Relaxed structures: VAl

The crystal structure of VAl was changed from Cmmm to CuPt type, Pmma or Cmcm. The composition was held, and the atoms and the lattice relaxed within each structure's symmetry.

VAl (R-3m), unstable to distortion according to a learned potential, relaxed in r2SCAN (VASP):
{"group": "R-3m", "cell": {"a": 2.733, "c": 13.338}, "sites": [["Al", "3a", 0, 0, 0], ["V", "3b", 0, 0, 0.5]]}

VAl (R-3m), unstable to distortion according to a learned potential, relaxed in PBEsol (VASP):
{"group": "R-3m", "cell": {"a": 2.724, "c": 13.282}, "sites": [["Al", "3a", 0, 0, 0], ["V", "3b", 0, 0, 0.5]]}

VAl (R-3m), unstable to distortion according to a learned potential, relaxed in r2SCAN-L (VASP):
{"group": "R-3m", "cell": {"a": 2.731, "c": 13.312}, "sites": [["Al", "3a", 0, 0, 0], ["V", "3b", 0, 0, 0.5]]}

VAl (Pmma), unstable to distortion according to a learned potential, relaxed in r2SCAN (VASP):
{"group": "Pmma", "cell": {"a": 4.393, "b": 2.667, "c": 4.816}, "sites": [["Al", "2f", 0.25, 0.5, 0.3476], ["V", "2e", 0.25, 0, 0.8641]]}

VAl (Pmma), unstable to distortion according to a learned potential, relaxed in PBEsol (VASP):
{"group": "Pmma", "cell": {"a": 4.377, "b": 2.658, "c": 4.792}, "sites": [["Al", "2f", 0.25, 0.5, 0.3467], ["V", "2e", 0.25, 0, 0.8635]]}

VAl (Pmma), unstable to distortion according to a learned potential, relaxed in r2SCAN-L (VASP):
{"group": "Pmma", "cell": {"a": 4.396, "b": 2.668, "c": 4.801}, "sites": [["Al", "2f", 0.25, 0.5, 0.3475], ["V", "2e", 0.25, 0, 0.8628]]}

VAl (Cmcm), unstable to distortion according to a learned potential, relaxed in r2SCAN (VASP):
{"group": "Cmcm", "cell": {"a": 2.667, "b": 10.118, "c": 4.209}, "sites": [["Al", "4c", 0, 0.4291, 0.25], ["V", "4c", 0, 0.1768, 0.25]]}

VAl (Cmcm), unstable to distortion according to a learned potential, relaxed in r2SCAN-L (VASP):
{"group": "Cmcm", "cell": {"a": 2.673, "b": 10.077, "c": 4.202}, "sites": [["Al", "4c", 0, 0.4291, 0.25], ["V", "4c", 0, 0.1759, 0.25]]}
